Relaxed structures: TiSiC2

In TiSiC2, every Ti atom was replaced by Zr or Hf. Each began in the structure of TiSiC2, and the atoms and the lattice relaxed within its symmetry.

TiSiC2 (Cm), relaxed in r2SCAN (VASP):
{"group": "Cm", "cell": {"a": 10.598, "b": 3.177, "c": 5.65, "beta": 99.77}, "sites": [["C", "2a", 0.0095, 0, 0.0169], ["C", "2a", 0.2449, 0.5, 0.2666], ["C", "2a", 0.2561, 0, 0.7361], ["C", "2a", 0.4909, 0, 0.478], ["Si", "2a", 0.0635, 0.5, 0.1913], ["Si", "2a", 0.3104, 0, 0.4328], ["Ti", "2a", 0.0613, 0, 0.684], ["Ti", "2a", 0.3134, 0.5, 0.9442]]}

TiSiC2 (Cm), relaxed in PBEsol (Quantum ESPRESSO):
{"group": "Cm", "cell": {"a": 10.541, "b": 3.164, "c": 5.638, "beta": 99.69}, "sites": [["C", "2a", 0.0086, 0, 0.016], ["C", "2a", 0.2454, 0.5, 0.2656], ["C", "2a", 0.2559, 0, 0.7365], ["C", "2a", 0.4921, 0, 0.4798], ["Si", "2a", 0.0633, 0.5, 0.1909], ["Si", "2a", 0.3108, 0, 0.4322], ["Ti", "2a", 0.0614, 0, 0.6856], ["Ti", "2a", 0.3126, 0.5, 0.9435]]}

ZrSiC2 (Cm), relaxed in r2SCAN (VASP):
{"group": "Cm", "cell": {"a": 11.295, "b": 3.257, "c": 5.506, "beta": 101.4}, "sites": [["C", "2a", 0.0441, 0.5, 0.6077], ["C", "2a", 0.2249, 0.5, 0.2069], ["C", "2a", 0.2844, 0, 0.6618], ["C", "2a", 0.4711, 0.5, 0.0296], ["Si", "2a", 0.2001, 0.5, 0.5259], ["Si", "2a", 0.436, 0, 0.861], ["Zr", "2a", 0.1621, 0, 0.9654], ["Zr", "2a", 0.4273, 0.5, 0.3917]]}

ZrSiC2 (Cm), relaxed in PBEsol (Quantum ESPRESSO):
{"group": "Cm", "cell": {"a": 11.251, "b": 3.236, "c": 5.435, "beta": 101.56}, "sites": [["C", "2a", 0.0461, 0.5, 0.6148], ["C", "2a", 0.2245, 0.5, 0.1978], ["C", "2a", 0.2877, 0, 0.6534], ["C", "2a", 0.4725, 0.5, 0.0399], ["Si", "2a", 0.1989, 0.5, 0.52], ["Si", "2a", 0.4369, 0, 0.8714], ["Zr", "2a", 0.1597, 0, 0.9524], ["Zr", "2a", 0.4238, 0.5, 0.4002]]}

HfSiC2 (Cm), relaxed in r2SCAN (VASP):
{"group": "Cm", "cell": {"a": 10.917, "b": 3.275, "c": 5.861, "beta": 100.06}, "sites": [["C", "2a", 0.0186, 0, 0.0192], ["C", "2a", 0.2395, 0.5, 0.2824], ["C", "2a", 0.2614, 0, 0.7348], ["C", "2a", 0.4823, 0, 0.4566], ["Hf", "2a", 0.0604, 0, 0.6713], ["Hf", "2a", 0.3168, 0.5, 0.9581], ["Si", "2a", 0.0642, 0.5, 0.1914], ["Si", "2a", 0.3067, 0, 0.4362]]}

HfSiC2 (Cm), relaxed in PBEsol (Quantum ESPRESSO):
{"group": "Cm", "cell": {"a": 10.905, "b": 3.268, "c": 5.861, "beta": 100.23}, "sites": [["C", "2a", 0.0198, 0, 0.0176], ["C", "2a", 0.2387, 0.5, 0.2852], ["C", "2a", 0.2622, 0, 0.7365], ["C", "2a", 0.4812, 0, 0.453], ["Hf", "2a", 0.0606, 0, 0.6696], ["Hf", "2a", 0.3173, 0.5, 0.9617], ["Si", "2a", 0.064, 0.5, 0.1897], ["Si", "2a", 0.3061, 0, 0.4368]]}

HfSiC2 (Cm), held on the lattice of TiSiC2, relaxed in r2SCAN (VASP):
{"group": "Cm", "cell": {"a": 10.598, "b": 3.177, "c": 5.65, "beta": 99.76}, "sites": [["C", "2a", 0.0293, 0, 0.9761], ["C", "2a", 0.2202, 0.5, 0.3346], ["C", "2a", 0.2751, 0, 0.781], ["C", "2a", 0.463, 0, 0.4025], ["Hf", "2a", 0.0697, 0, 0.62], ["Hf", "2a", 0.3298, 0.5, 0.0167], ["Si", "2a", 0.0623, 0.5, 0.1506], ["Si", "2a", 0.3006, 0, 0.4685]]}

HfSiC2 (Cm), held on the lattice of TiSiC2, relaxed in PBEsol (Quantum ESPRESSO):
{"group": "Cm", "cell": {"a": 10.541, "b": 3.164, "c": 5.638, "beta": 99.69}, "sites": [["C", "2a", 0.0319, 0, 0.9652], ["C", "2a", 0.2129, 0.5, 0.3543], ["C", "2a", 0.2791, 0, 0.792], ["C", "2a", 0.4567, 0, 0.3817], ["Hf", "2a", 0.0717, 0, 0.6052], ["Hf", "2a", 0.3333, 0.5, 0.0357], ["Si", "2a", 0.063, 0.5, 0.1372], ["Si", "2a", 0.3013, 0, 0.4787]]}
